Computed properties of CsRb2YI6 (R3)

The starting structure is a calculated one from the Alexandria database (agm004958143).

Method
r2SCAN: meta-GGA DFT (our DFT code), gave the structure
G0W0@HSE06: many-body GW (VASP), at the r2SCAN geometry
PBEsol: plane-wave DFT (our DFT code), relaxed for itself

Computing times, on virtual CPUs of a shared AMD EPYC server
Method | k-points | One run
r2SCAN (our DFT code) | 3×3×3 | 75 s on 1 CPU
PBEsol (our DFT code) | 3×3×3 | 46 s on 1 CPU
r2SCAN+D3(BJ) (our DFT code) | 3×3×3 | 62 s on 1 CPU
DD-RSH-CAM (VASP) | 2×2×2 | not given
HSE06 (VASP) | 2×2×2 | not given
G0W0@HSE06 (VASP) | 1×1×1 | not given
evGW@r2SCAN (VASP) | 2×2×2 | not given
One run is the wall time to compute the 10-atom cell from scratch, at fixed geometry with those k-points, plus any analysis of its bands, orbitals and charges, which differs between methods. One run of DD-RSH-CAM (VASP) leaves out the run for its permittivity. Semilocal runs correct the energies, forces and stresses of HSE06 (VASP) for a coarse k-mesh, and a single run's time leaves them out.

The G0W0@HSE06 gap is rough, as its basis and k-mesh aren't fully converged. Spin-orbit coupling is left out of the properties listed below, though the crystal holds I. The formation energy's elemental references include the I2 molecule.

Structure
The crystal is trigonal (R3). Its primitive cell in POSCAR format:
CsRb2YI6
1.0
4.5132 2.6057 7.7
-4.5132 2.6057 7.7
0 -5.2114 7.7
Rb Y I Cs
2 1 6 1
Direct
0.7985 0.7985 0.7985
0.2846 0.2846 0.2846
0.4902 0.4902 0.4902
0.1461 0.6824 0.401
0.6824 0.401 0.1461
0.401 0.1461 0.6824
0.2654 0.5986 0.8253
0.5986 0.8253 0.2654
0.8253 0.2654 0.5986
0 0 0

Properties
Band gap (eV): r2SCAN gives 4.04, G0W0@HSE06 gives 6.14, PBEsol gives 3.59
Formation energy (eV/atom): r2SCAN gives −1.848, PBEsol gives −1.656
Volume per atom (Å³): r2SCAN gives 54.33, PBEsol gives 51.88
Bulk modulus (GPa): PBEsol gives 9
Long-wavelength refractive index: r2SCAN gives 1.68, PBEsol gives 1.76
Shear modulus (GPa): PBEsol gives 3

In r2SCAN the gap is nearly direct; the valence edge is mainly I p; the conduction edge is mainly Y d. evGW@r2SCAN tends to overestimate gaps. The self-consistent evGW@r2SCAN in the program VASP gives a band gap of 6.71 eV.

Stability
At 0 K, r2SCAN finds a vibration that is very soft or unstable.